Relaxed structures: SiSbAsO7

Biaxial strain was applied to SiSbAsO7 in the (11-20) plane. Positive strain is tensile. The atoms and the rest of the lattice relaxed, so that the only stress is the imposed one.

SiSbAsO7 (P63), +0.8% biaxial strain in the (11-20) plane, relaxed in PBE (VASP):
{"group": "P2_1", "cell": {"a": 5.0, "b": 13.273, "c": 5.047, "beta": 119.68}, "sites": [["As", "2a", 0.3302, 0.3896, 0.6633], ["O", "2a", 0.0071, 0.5784, 0.7174], ["O", "2a", 0.0281, 0.4184, 0.3069], ["O", "2a", 0.2747, 0.4172, 0.9663], ["O", "2a", 0.2849, 0.5775, 0.2864], ["O", "2a", 0.2873, 0.0787, 0.0031], ["O", "2a", 0.3092, 0.9191, 0.2782], ["O", "2a", 0.3342, 0.2585, 0.6596], ["Sb", "2a", 0.329, 0.114, 0.664], ["Si", "2a", 0.0001, 0.4986, 0.9992]]}

SiSbAsO7 (P63), +1.6% biaxial strain in the (11-20) plane, relaxed in PBE (VASP):
{"group": "P2_1", "cell": {"a": 4.98, "b": 13.378, "c": 5.072, "beta": 119.39}, "sites": [["As", "2a", 0.3275, 0.3894, 0.6612], ["O", "2a", 0.0062, 0.5782, 0.7174], ["O", "2a", 0.0285, 0.4186, 0.3069], ["O", "2a", 0.271, 0.417, 0.9623], ["O", "2a", 0.2858, 0.5767, 0.2839], ["O", "2a", 0.2865, 0.0781, 0.9999], ["O", "2a", 0.3101, 0.9197, 0.2764], ["O", "2a", 0.3325, 0.2588, 0.6569], ["Sb", "2a", 0.3261, 0.1149, 0.6618], ["Si", "2a", 0.0002, 0.9985, 0.0012]]}

SiSbAsO7 (P63), +2.4% biaxial strain in the (11-20) plane, relaxed in PBE (VASP):
{"group": "P2_1", "cell": {"a": 4.961, "b": 13.484, "c": 5.098, "beta": 119.11}, "sites": [["As", "2a", 0.3255, 0.3892, 0.6596], ["O", "2a", 0.0051, 0.5783, 0.7177], ["O", "2a", 0.0297, 0.4186, 0.3072], ["O", "2a", 0.2682, 0.4172, 0.9588], ["O", "2a", 0.2856, 0.0773, 0.9962], ["O", "2a", 0.2866, 0.5759, 0.2818], ["O", "2a", 0.3105, 0.9203, 0.2744], ["O", "2a", 0.3322, 0.259, 0.657], ["Sb", "2a", 0.3235, 0.1157, 0.6596], ["Si", "2a", 0.0002, 0.9985, 0.0013]]}

SiSbAsO7 (P63), +2.4% biaxial strain in the (11-20) plane, other dimensions held, relaxed in PBE (VASP):
{"group": "P2_1", "cell": {"a": 5.023, "b": 13.484, "c": 5.113, "beta": 119.42}, "sites": [["As", "2a", 0.3341, 0.6107, 0.6625], ["O", "2a", 0.0068, 0.9236, 0.7201], ["O", "2a", 0.0399, 0.5804, 0.7296], ["O", "2a", 0.2728, 0.5815, 0.3087], ["O", "2a", 0.2825, 0.9219, 0.2838], ["O", "2a", 0.2894, 0.4231, 0.0071], ["O", "2a", 0.3096, 0.082, 0.0428], ["O", "2a", 0.3305, 0.741, 0.6627], ["Sb", "2a", 0.3346, 0.8844, 0.6618], ["Si", "2a", 0.0004, 0.0014, 0.0006]]}
